Relaxed structures: Ti3MoSi4

One point defect at a time was put into strained Ti3MoSi4: Ti vacancy (site 1 of 3); Ti vacancy (site 3 of 3); Mo-on-Ti antisite (site 3 of 3). The perfect cell has 32 atoms. Its lattice was held, and the atoms relaxed.

Ti3MoSi4 (Pmmm), under -1.5% of biaxial strain in the (010) plane (on the ordered crystal's own axes), relaxed in PBEsol:
{"group": "Pmmm", "cell": {"a": 3.44, "b": 4.39, "c": 7.399}, "sites": [["Mo", "1a", 0, 0, 0], ["Si", "2r", 0, 0.5, 0.2496], ["Si", "2s", 0.5, 0, 0.2521], ["Ti", "1c", 0, 0, 0.5], ["Ti", "1f", 0.5, 0.5, 0], ["Ti", "1h", 0.5, 0.5, 0.5]]}

A neutral Ti vacancy (site 1 of 3) in Ti3MoSi4 (Pmmm), under -1.5% of biaxial strain in the (010) plane (on the ordered crystal's own axes), 32-atom cell, relaxed in PBEsol:
{"group": "Fmmm", "cell": {"a": 8.781, "b": 13.758, "c": 14.799}, "sites": [["Mo", "8c", 0, 0.25, 0.25], ["Mo", "8i", 0, 0, 0.2442], ["Si", "16j", 0.25, 0.25, 0.1237], ["Si", "16m", 0, 0.1142, 0.3781], ["Si", "16m", 0, 0.1281, 0.1222], ["Si", "16n", 0.2454, 0, 0.1267], ["Ti", "4a", 0, 0, 0], ["Ti", "8h", 0, 0.2467, 0.5], ["Ti", "16k", 0.25, 0.1262, 0.25], ["Ti", "16o", 0.2414, 0.1232, 0.5]]}

A neutral Ti vacancy (site 3 of 3) in Ti3MoSi4 (Pmmm), under -1.5% of biaxial strain in the (010) plane (on the ordered crystal's own axes), 32-atom cell, relaxed in PBEsol:
{"group": "Fmmm", "cell": {"a": 8.781, "b": 13.758, "c": 14.799}, "sites": [["Mo", "16o", 0.2403, 0.1246, 0.5], ["Si", "16j", 0.25, 0.25, 0.1251], ["Si", "16m", 0, 0.1118, 0.3822], ["Si", "16m", 0, 0.1266, 0.1241], ["Si", "16n", 0.2407, 0, 0.1248], ["Ti", "4a", 0, 0, 0], ["Ti", "8c", 0, 0.25, 0.25], ["Ti", "8h", 0, 0.2497, 0.5], ["Ti", "8i", 0, 0, 0.2472], ["Ti", "16k", 0.25, 0.1247, 0.25]]}

A neutral Mo-on-Ti antisite (site 3 of 3) in Ti3MoSi4 (Pmmm), under -1.5% of biaxial strain in the (010) plane (on the ordered crystal's own axes), 32-atom cell, relaxed in PBEsol:
{"group": "Fmmm", "cell": {"a": 8.781, "b": 13.758, "c": 14.799}, "sites": [["Mo", "4b", 0, 0, 0.5], ["Mo", "16o", 0.2465, 0.1265, 0], ["Si", "16j", 0.25, 0.25, 0.1263], ["Si", "16m", 0, 0.1241, 0.3743], ["Si", "16m", 0, 0.1261, 0.1237], ["Si", "16n", 0.2429, 0, 0.3749], ["Ti", "4a", 0, 0, 0], ["Ti", "8c", 0, 0.25, 0.25], ["Ti", "8h", 0, 0.2473, 0.5], ["Ti", "8i", 0, 0, 0.248], ["Ti", "16k", 0.25, 0.1247, 0.25]]}
